Relaxed structures: Mg2Sc2Au2AgZn

One point defect at a time was put into Mg2Sc2Au2AgZn: Sc vacancy; Zn-on-Ag antisite; Mg-on-Au antisite (site 1 of 2). The perfect cell has 32 atoms. Its lattice was held, and the atoms relaxed.

A neutral Sc vacancy in Mg2Sc2Au2AgZn (P-4m2), 32-atom cell, relaxed in r2SCAN:
{"group": "Imm2", "cell": {"a": 9.388, "b": 9.388, "c": 13.223}, "sites": [["Ag", "4c", 0.184, 0, 0.2828], ["Ag", "4c", 0.2446, 0.5, 0.2485], ["Au", "4c", 0.2457, 0, 0.5029], ["Au", "4c", 0.2485, 0, 0.0012], ["Au", "4d", 0, 0.2495, 0.7522], ["Au", "4d", 0, 0.2592, 0.249], ["Mg", "2a", 0, 0, 0.1205], ["Mg", "2a", 0, 0, 0.632], ["Mg", "2b", 0, 0.5, 0.1218], ["Mg", "2b", 0, 0.5, 0.6293], ["Mg", "8e", 0.2434, 0.2441, 0.8761], ["Sc", "2a", 0, 0, 0.8778], ["Sc", "2b", 0, 0.5, 0.3879], ["Sc", "2b", 0, 0.5, 0.8712], ["Sc", "8e", 0.2412, 0.2583, 0.6237], ["Zn", "4d", 0, 0.1597, 0.4523], ["Zn", "4d", 0, 0.2508, 0.0026]]}

A neutral Sc vacancy in Mg2Sc2Au2AgZn (P-4m2), 32-atom cell, relaxed in PBEsol:
{"group": "Imm2", "cell": {"a": 9.326, "b": 9.326, "c": 13.13}, "sites": [["Ag", "4c", 0.1842, 0.5, 0.2831], ["Ag", "4c", 0.2445, 0, 0.2482], ["Au", "4c", 0.2473, 0.5, 0.5031], ["Au", "4c", 0.2477, 0.5, 0.0006], ["Au", "4d", 0, 0.2414, 0.2488], ["Au", "4d", 0, 0.2515, 0.7525], ["Mg", "2a", 0, 0, 0.1224], ["Mg", "2a", 0, 0, 0.6287], ["Mg", "2b", 0, 0.5, 0.1213], ["Mg", "2b", 0, 0.5, 0.632], ["Mg", "8e", 0.2437, 0.2558, 0.8759], ["Sc", "2a", 0, 0, 0.3872], ["Sc", "2a", 0, 0, 0.8707], ["Sc", "2b", 0, 0.5, 0.8778], ["Sc", "8e", 0.2414, 0.2415, 0.6241], ["Zn", "4d", 0, 0.2484, 0.003], ["Zn", "4d", 0, 0.3411, 0.452]]}

A neutral Zn-on-Ag antisite in Mg2Sc2Au2AgZn (P-4m2), 32-atom cell, relaxed in r2SCAN:
{"group": "I-4m2", "cell": {"a": 9.388, "c": 13.223}, "sites": [["Ag", "2b", 0, 0, 0.5], ["Ag", "4f", 0, 0.5, 0.0004], ["Au", "2c", 0, 0.5, 0.25], ["Au", "2d", 0, 0.5, 0.75], ["Au", "4e", 0, 0, 0.25], ["Au", "8g", 0.25, 0.25, 0.5], ["Mg", "8i", 0, 0.2492, 0.875], ["Mg", "8i", 0, 0.2504, 0.3743], ["Sc", "8i", 0, 0.2476, 0.126], ["Sc", "8i", 0, 0.2502, 0.6273], ["Zn", "2a", 0, 0, 0], ["Zn", "8h", 0.2494, 0.2506, 0.25]]}

A neutral Zn-on-Ag antisite in Mg2Sc2Au2AgZn (P-4m2), 32-atom cell, relaxed in PBEsol:
{"group": "I-4m2", "cell": {"a": 9.326, "c": 13.13}, "sites": [["Ag", "2b", 0, 0, 0.5], ["Ag", "4f", 0, 0.5, 0.0004], ["Au", "2c", 0, 0.5, 0.25], ["Au", "2d", 0, 0.5, 0.75], ["Au", "4e", 0, 0, 0.2499], ["Au", "8g", 0.25, 0.25, 0.5], ["Mg", "8i", 0, 0.2496, 0.8751], ["Mg", "8i", 0, 0.2503, 0.3746], ["Sc", "8i", 0, 0.2477, 0.1259], ["Sc", "8i", 0, 0.2502, 0.6271], ["Zn", "2a", 0, 0, 0], ["Zn", "8h", 0.2494, 0.2506, 0.25]]}

A neutral Mg-on-Au antisite (site 1 of 2) in Mg2Sc2Au2AgZn (P-4m2), 32-atom cell, relaxed in r2SCAN:
{"group": "I-4m2", "cell": {"a": 9.388, "c": 13.223}, "sites": [["Ag", "8g", 0.2425, 0.2425, 0], ["Au", "2b", 0, 0, 0.5], ["Au", "4f", 0, 0.5, 0.0006], ["Au", "8h", 0.2486, 0.2514, 0.25], ["Mg", "2a", 0, 0, 0], ["Mg", "8i", 0, 0.2468, 0.6241], ["Mg", "8i", 0, 0.2565, 0.1286], ["Sc", "8i", 0, 0.2479, 0.3744], ["Sc", "8i", 0, 0.2594, 0.8677], ["Zn", "2c", 0, 0.5, 0.25], ["Zn", "2d", 0, 0.5, 0.75], ["Zn", "4e", 0, 0, 0.243]]}

A neutral Mg-on-Au antisite (site 1 of 2) in Mg2Sc2Au2AgZn (P-4m2), 32-atom cell, relaxed in PBEsol:
{"group": "I-4m2", "cell": {"a": 9.326, "c": 13.13}, "sites": [["Ag", "8g", 0.2433, 0.2433, 0], ["Au", "2b", 0, 0, 0.5], ["Au", "4f", 0, 0.5, 0.0002], ["Au", "8h", 0.2489, 0.2511, 0.25], ["Mg", "2a", 0, 0, 0], ["Mg", "8i", 0, 0.2471, 0.6239], ["Mg", "8i", 0, 0.2566, 0.1283], ["Sc", "8i", 0, 0.2482, 0.3744], ["Sc", "8i", 0, 0.2588, 0.8681], ["Zn", "2c", 0, 0.5, 0.25], ["Zn", "2d", 0, 0.5, 0.75], ["Zn", "4e", 0, 0, 0.2439]]}
